Relaxed structures: LiNbO3

In LiNbO3, one Li atom in 8 was replaced by Fe or Pd. All runs used one cell of 40 atoms, in which the atoms and the lattice relaxed.

Fe substituting for Li in LiNbO3 (R-3), 1 in 8, spin-polarized, relaxed in r2SCAN:
{"group": "R3", "cell": {"a": 10.426, "c": 14.139}, "sites": [["Fe", "3a", 0, 0, 0.8492], ["Li", "3a", 0, 0, 0.142], ["Li", "9b", 0.0007, 0.5011, 0.8576], ["Li", "9b", 0.0094, 0.5037, 0.1418], ["Nb", "3a", 0, 0, 0.3555], ["Nb", "3a", 0, 0, 0.6464], ["Nb", "9b", 0.1658, 0.3341, 0.9775], ["Nb", "9b", 0.1669, 0.8309, 0.6887], ["O", "9b", 0.0084, 0.3207, 0.0771], ["O", "9b", 0.0093, 0.8219, 0.0776], ["O", "9b", 0.0154, 0.8542, 0.7491], ["O", "9b", 0.0195, 0.6747, 0.591], ["O", "9b", 0.0229, 0.1746, 0.5897], ["O", "9b", 0.1589, 0.0132, 0.2549], ["O", "9b", 0.1591, 0.4843, 0.5864], ["O", "9b", 0.1742, 0.1525, 0.411]]}

Fe substituting for Li in LiNbO3 (R-3), 1 in 8, spin-polarized, relaxed in PBEsol:
{"group": "R3", "cell": {"a": 10.389, "c": 14.068}, "sites": [["Fe", "3a", 0, 0, 0.8469], ["Li", "3a", 0, 0, 0.1409], ["Li", "9b", 0.0102, 0.5051, 0.1425], ["Li", "9b", 0.1667, 0.3336, 0.1906], ["Nb", "3a", 0, 0, 0.3543], ["Nb", "3a", 0, 0, 0.6502], ["Nb", "9b", 0.0004, 0.4997, 0.6441], ["Nb", "9b", 0.1668, 0.8319, 0.6883], ["O", "9b", 0.0088, 0.3206, 0.0771], ["O", "9b", 0.01, 0.8222, 0.0771], ["O", "9b", 0.0152, 0.8528, 0.7511], ["O", "9b", 0.0193, 0.6753, 0.5901], ["O", "9b", 0.0239, 0.1749, 0.5901], ["O", "9b", 0.159, 0.0138, 0.2543], ["O", "9b", 0.1603, 0.4849, 0.5865], ["O", "9b", 0.175, 0.1522, 0.4108]]}

Fe substituting for Li in LiNbO3 (R-3), 1 in 8, spin-polarized, relaxed in r2SCAN+rVV10:
{"group": "R3", "cell": {"a": 10.395, "c": 14.021}, "sites": [["Fe", "3a", 0, 0, 0.8493], ["Li", "3a", 0, 0, 0.1421], ["Li", "9b", 0.0003, 0.5008, 0.8577], ["Li", "9b", 0.0089, 0.5036, 0.1417], ["Nb", "3a", 0, 0, 0.3559], ["Nb", "3a", 0, 0, 0.646], ["Nb", "9b", 0.1658, 0.3343, 0.9773], ["Nb", "9b", 0.167, 0.8309, 0.6889], ["O", "9b", 0.0085, 0.3215, 0.0777], ["O", "9b", 0.0098, 0.8229, 0.078], ["O", "9b", 0.0141, 0.8532, 0.7494], ["O", "9b", 0.019, 0.6749, 0.5904], ["O", "9b", 0.0224, 0.1749, 0.5891], ["O", "9b", 0.1582, 0.0121, 0.2545], ["O", "9b", 0.1596, 0.4843, 0.5859], ["O", "9b", 0.1747, 0.1533, 0.4116]]}

Pd substituting for Li in LiNbO3 (R-3), 1 in 8, spin-polarized, relaxed in r2SCAN:
{"group": "R3", "cell": {"a": 10.468, "c": 14.399}, "sites": [["Li", "3a", 0, 0, 0.1427], ["Li", "9b", 0.0015, 0.4994, 0.8586], ["Li", "9b", 0.0046, 0.501, 0.1424], ["Nb", "3a", 0, 0, 0.3561], ["Nb", "3a", 0, 0, 0.6414], ["Nb", "9b", 0.167, 0.3347, 0.6885], ["Nb", "9b", 0.1679, 0.3359, 0.9798], ["O", "9b", 0.006, 0.3179, 0.0792], ["O", "9b", 0.0079, 0.8201, 0.0764], ["O", "9b", 0.0094, 0.8487, 0.7394], ["O", "9b", 0.0218, 0.6713, 0.5896], ["O", "9b", 0.0233, 0.1743, 0.588], ["O", "9b", 0.1451, 0.4695, 0.5903], ["O", "9b", 0.1572, 0.0134, 0.258], ["O", "9b", 0.1745, 0.1505, 0.4116], ["Pd", "3a", 0, 0, 0.8541]]}

Pd substituting for Li in LiNbO3 (R-3), 1 in 8, spin-polarized, relaxed in PBEsol:
{"group": "R3", "cell": {"a": 10.428, "c": 14.327}, "sites": [["Li", "3a", 0, 0, 0.1426], ["Li", "9b", 0.0013, 0.4999, 0.8585], ["Li", "9b", 0.0044, 0.5013, 0.1421], ["Nb", "3a", 0, 0, 0.3554], ["Nb", "3a", 0, 0, 0.6431], ["Nb", "9b", 0.1674, 0.3354, 0.9803], ["Nb", "9b", 0.1674, 0.335, 0.6877], ["O", "9b", 0.0066, 0.3182, 0.0791], ["O", "9b", 0.0085, 0.8202, 0.0768], ["O", "9b", 0.0091, 0.8485, 0.7405], ["O", "9b", 0.0213, 0.6719, 0.5898], ["O", "9b", 0.0238, 0.1748, 0.5882], ["O", "9b", 0.1482, 0.4723, 0.5899], ["O", "9b", 0.1572, 0.0133, 0.2575], ["O", "9b", 0.1748, 0.1507, 0.4118], ["Pd", "3a", 0, 0, 0.8522]]}

Pd substituting for Li in LiNbO3 (R-3), 1 in 8, spin-polarized, relaxed in r2SCAN+rVV10:
{"group": "R3", "cell": {"a": 10.436, "c": 14.26}, "sites": [["Li", "3a", 0, 0, 0.1429], ["Li", "9b", 0.0013, 0.4994, 0.8586], ["Li", "9b", 0.0048, 0.5015, 0.1425], ["Nb", "3a", 0, 0, 0.3565], ["Nb", "3a", 0, 0, 0.6413], ["Nb", "9b", 0.1669, 0.3347, 0.6888], ["Nb", "9b", 0.168, 0.336, 0.9795], ["O", "9b", 0.0065, 0.3188, 0.0799], ["O", "9b", 0.0083, 0.8211, 0.0768], ["O", "9b", 0.0083, 0.8476, 0.7399], ["O", "9b", 0.0214, 0.6717, 0.5888], ["O", "9b", 0.0227, 0.1746, 0.5875], ["O", "9b", 0.1454, 0.4694, 0.5895], ["O", "9b", 0.1567, 0.0125, 0.2574], ["O", "9b", 0.1749, 0.1514, 0.4123], ["Pd", "3a", 0, 0, 0.8546]]}
